Computed properties of LaWFe (Imma)

LaWFe was modelled from ScWFe (Imma) by replacing Sc by La.

The geometry is from PBEsol (VASP, 450 eV cutoff) under symmetry constraints. Values from the machine-learned potential SevenNet-0 and r2SCAN (VASP) follow a separate relaxation.

Computing times, on virtual CPUs of a shared Intel Xeon server
Method | k-points | One run
PBEsol (VASP) | 9×9×9 | not given
r2SCAN-L (VASP) | 9×9×9 | not given
v2-sregTM (VASP) | 9×9×9 | not given
r2SCAN (VASP) | 9×9×9 | not given
SevenNet-0 | n/a | under 1 s on 1 CPU
PBEsol+DMFT (w2dynamics) | 8×8×8 | 7 min on 8 CPUs
One run is the wall time to compute the 6-atom cell from scratch, at fixed geometry with those k-points, plus any analysis of its bands, orbitals and charges, which differs between methods. DMFT's k-points and times are for primitive cells, which can have fewer atoms, and one run covers its bands and all the iterations of its loop.

The properties listed below are for a state with no moment on Fe. The density of states is a broadened average over interpolated bands, and can be 20% or more from the value at the Fermi level itself.

The crystal is orthorhombic, Imma (No. 74), with a = 5.276 Å, b = 5.761 Å, c = 7.127 Å. Its sites are La 4e (0, 1/4, 0.641); Fe 4a (0, 0, 0); W 4c (1/4, 1/4, 1/4).

Property | Method and value
Formation energy (eV/atom) | PBEsol gives 0.341, SevenNet-0 gives 0.159, r2SCAN gives 0.595
Volume per atom (Å³) | PBEsol gives 18.05, SevenNet-0 gives 19.49, r2SCAN gives 18.67
Bulk modulus (GPa) | SevenNet-0 gives 103
Density of states within 0.4 eV of E_F (states/eV per atom) | PBEsol gives 1.16, r2SCAN gives 1.03

It has no band gap in PBEsol, and the states at the Fermi level are mainly Fe d and W d. Dynamical mean-field theory (PBEsol+DMFT in w2dynamics; U = 6.6 eV and J = 0.82 eV on Fe d; no 4f states) describes the paramagnet at 600 K. Such results depend on U and J. The paramagnet is a Fermi liquid. It has a mass enhancement of 1.5 and no large unscreened d moment.

At 0 K, SevenNet-0 finds it unstable, with imaginary vibration at the zone centre (down to 70i cm⁻¹). In PBEsol it is unstable against its elements.